CuAlW2O8 (P-3m1)

CuAlW2O8 was modelled from InAlW2O8 (P-3m1) by replacing In by Cu.

The geometry is from HSE06 (VASP, 520 eV cutoff) under symmetry constraints. Single-point runs followed with rSCAN (GPAW). Values from r2SCAN (VASP) and the machine-learned potential MACE-MPA-0 follow a separate relaxation.

Computing times, on virtual CPUs of a shared Intel Xeon server
Method | k-points | One run
HSE06 (VASP) | 2×2×2 | not given
r2SCAN (VASP) | 5×5×4 | not given
rSCAN (GPAW) | 5×5×4 | 7 min on 6 CPUs
PBEsol0 (VASP) | 3×3×2 | not given
HSE06+BSE (VASP) | 4×4×3 | not given
MACE-MPA-0 | n/a | under 1 s on 1 CPU
One run is the wall time to compute the 12-atom cell from scratch, at fixed geometry with those k-points, plus any analysis of its bands, orbitals and charges, which differs between methods. Semilocal runs correct the energies, forces and stresses of HSE06 (VASP) for a coarse k-mesh, and a single run's time leaves them out. The time of a method with +BSE in its name includes its semilocal bands and screening, but not the run whose gap it borrows.

The cell's proportions changed by 29% as it relaxed. A machine-learned potential finds that this structure, once disturbed, distorts and gains at least 59 meV per atom. Spin-orbit coupling is left out of the properties listed below, though the crystal holds W. Optical values are for the mean permittivity over polarisations, from direct transitions, broadened by 0.1 eV or more, and lack excitons, local fields and phonons. They have a k-mesh of their own (8×8×6), which can leave them a few per cent off. The onset of absorption is not the band gap. In tests on known crystals, it was typically 23% too low in PBEsol and 8% too low in r2SCAN. For HSE06 they come from its own bands, often on a coarser mesh. In tests on transparent crystals, the index at 589 nm was typically 11% too high in PBEsol and 6% too high in r2SCAN, and 3 or 4% off with the hybrid HSE06. The HSE06 k-mesh is coarse, which can put its gap about 0.1 eV off.

Trigonal, P-3m1 (No. 164), with a = 5.587 Å, c = 5.900 Å
O 2d (2/3, 1/3, 0.074), 6i (0.1562, 0.3124, 0.309)
Al 1b (0, 0, 1/2)
Cu 1a (0, 0, 0)
W 2d (1/3, 2/3, 0.219)

Al has 6 O at 1.89 Å; Cu has 6 O at 2.37 Å; W has 4 O at 1.73 to 1.79 Å.

Band gap (eV): HSE06 gives 3.86, r2SCAN gives 1.92, rSCAN gives 2.15
Formation energy (eV/atom): HSE06 gives −2.049, r2SCAN gives −2.189
Volume per atom (Å³): HSE06 gives 13.29, r2SCAN gives 12.90, MACE-MPA-0 gives 13.91
Onset of strong absorption (10 per μm), in eV: r2SCAN gives 2.25
Reflectance at 589 nm (%): HSE06 gives 10.1, r2SCAN gives 19.5
Refractive index at 589 nm: HSE06 gives 1.93, r2SCAN gives 2.56

In HSE06 the gap is nearly direct; the valence edge is mainly Cu d. The hybrid PBEsol0 in the program VASP disagrees on the onset of strong absorption (10 per μm), giving 4.78 eV. Excitons were added by the Bethe-Salpeter equation (HSE06+BSE, in VASP), on r2SCAN bands moved rigidly to the gap of HSE06. In tests, such excitons' binding energies lay 10 to 90% above those of published calculations. The ions are held still. In a polar crystal their screening weakens the real binding, at times severalfold if it is well under 1 eV. HSE06's gap is often 1 to 3 eV too narrow in a wide-gap crystal, and about 1 eV in a thin film, which puts the excitons too low by as much, and an index up to 15% too high. In HSE06+BSE, the lowest direct exciton's binding energy is 1.76 eV, the lowest bright exciton's energy is 2.95 eV and the onset of strong absorption is 2.93 eV. The binding energy counts from the smallest direct gap, and that exciton is dark or weak.

At 0 K, PBEsol in the program VASP finds it unstable, with imaginary vibration at the zone centre (down to 99i cm⁻¹).